Relaxed structures: HfPdSi

Films of HfPdSi with (001) faces were cut to different thicknesses. Each has the bulk's composition, and bare surfaces. The in-plane lattice was held at the bulk's, and all atoms relaxed.

HfPdSi (Pnma), relaxed in PBE (GPAW):
{"group": "Pnma", "cell": {"a": 6.614, "b": 3.888, "c": 7.619}, "sites": [["Hf", "4c", 0.0279, 0.25, 0.8211], ["Pd", "4c", 0.1429, 0.25, 0.4382], ["Si", "4c", 0.2415, 0.75, 0.6244]]}

The (001) surface of HfPdSi (Pnma), 3.8 Å film, relaxed in PBE (GPAW):
6
Lattice="6.6143 0 0 0 3.8884 0 0 0 15.7223" pbc="T T F"
Si 5.147 0.972 6.833
Hf 3.131 2.916 6.77
Pd 0.961 0.972 7.594
Pd 5.654 2.916 8.128
Si 1.467 2.916 8.889
Hf 3.483 0.972 8.952

The (001) surface of HfPdSi (Pnma), 7.6 Å film, relaxed in PBE (GPAW):
12
Lattice="6.6143 0 0 0 3.8884 0 0 0 19.526" pbc="T T F"
Hf 3.18 2.916 6.692
Si 5.06 0.972 6.852
Pd 0.986 0.972 7.384
Pd 5.642 2.916 8.324
Si 1.521 2.916 8.834
Hf 3.455 0.972 9.213
Hf 0.148 0.972 10.313
Si 4.828 2.916 10.692
Pd 2.334 2.916 11.202
Pd 4.293 0.972 12.142
Si 1.753 0.972 12.674
Hf 6.487 2.916 12.834

The (001) surface of HfPdSi (Pnma), 11.4 Å film, relaxed in PBE (GPAW):
18
Lattice="6.6143 0 0 0 3.8884 0 0 0 23.3296" pbc="T T F"
Hf 3.179 2.916 6.673
Si 5.051 0.972 6.828
Pd 0.985 0.972 7.4
Pd 5.649 2.916 8.314
Si 1.535 2.916 8.816
Hf 3.503 0.972 9.225
Hf 0.163 0.972 10.318
Si 4.907 2.916 10.712
Pd 2.366 2.916 11.18
Pd 4.249 0.972 12.15
Si 1.707 0.972 12.618
Hf 6.451 2.916 13.011
Hf 3.112 2.916 14.105
Si 5.079 0.972 14.513
Pd 0.965 0.972 15.016
Pd 5.63 2.916 15.93
Si 1.564 2.916 16.502
Hf 3.435 0.972 16.657

The (001) surface of HfPdSi (Pnma), 15.2 Å film, relaxed in PBE (GPAW):
24
Lattice="6.6143 0 0 0 3.8884 0 0 0 27.1333" pbc="T T F"
Hf 3.179 2.916 6.669
Si 5.037 0.972 6.834
Pd 0.983 0.972 7.394
Pd 5.648 2.916 8.314
Si 1.538 2.916 8.813
Hf 3.496 0.972 9.228
Hf 0.164 0.972 10.306
Si 4.909 2.916 10.703
Pd 2.357 2.916 11.178
Pd 4.243 0.972 12.137
Si 1.706 0.972 12.605
Hf 6.426 2.916 13.018
Hf 3.119 2.916 14.115
Si 5.013 0.972 14.528
Pd 0.936 0.972 14.996
Pd 5.664 2.916 15.955
Si 1.602 2.916 16.43
Hf 3.471 0.972 16.827
Hf 0.189 0.972 17.906
Si 4.845 2.916 18.32
Pd 2.341 2.916 18.819
Pd 4.291 0.972 19.739
Si 1.73 0.972 20.299
Hf 6.486 2.916 20.464
